Relaxed structures: TaVO5

Films of TaVO5 with (010) faces were cut to different thicknesses. Each has the bulk's composition, and bare surfaces. Indices refer to the conventional cell of the ordered crystal (P21/m). The in-plane lattice was held at the bulk's, and all atoms relaxed.

TaVO5 (P21/m), relaxed in PBEsol (Quantum ESPRESSO):
{"group": "P2_1/m", "cell": {"a": 3.894, "b": 3.704, "c": 12.351, "beta": 90.01}, "sites": [["O", "2e", 0, 0.25, 0.9341], ["O", "2e", 0.0073, 0.75, 0.7332], ["O", "2e", 0.0096, 0.25, 0.5651], ["O", "2e", 0.4901, 0.25, 0.112], ["O", "2e", 0.4964, 0.25, 0.4076], ["Ta", "2e", 0.0329, 0.75, 0.8863], ["V", "2e", 0.095, 0.75, 0.5924]]}

The (010) surface of TaVO5 (P21/m), 5.6 Å film, relaxed in PBEsol (Quantum ESPRESSO):
21
Lattice="12.35 0.0061 0 -0.0016 3.8949 0 0 0 16.7175" pbc="T T F"
O 5.113 1.77 5.621
O 1.444 1.897 6.047
O 3.38 3.763 6.262
Ta 1.474 0.09 6.514
V 4.855 0.699 6.746
O 11.927 3.751 6.716
O 6.38 3.698 6.918
O 1.713 0.193 8.359
O 4.531 1.445 8.359
O 7.38 1.764 8.359
O 10.991 1.781 8.359
V 7.336 3.37 8.359
O 9.073 3.745 8.359
Ta 10.948 3.667 8.359
O 6.38 3.698 9.799
V 4.855 0.699 9.972
O 11.927 3.751 10.002
Ta 1.474 0.09 10.204
O 3.38 3.763 10.455
O 1.444 1.897 10.67
O 5.113 1.77 11.097
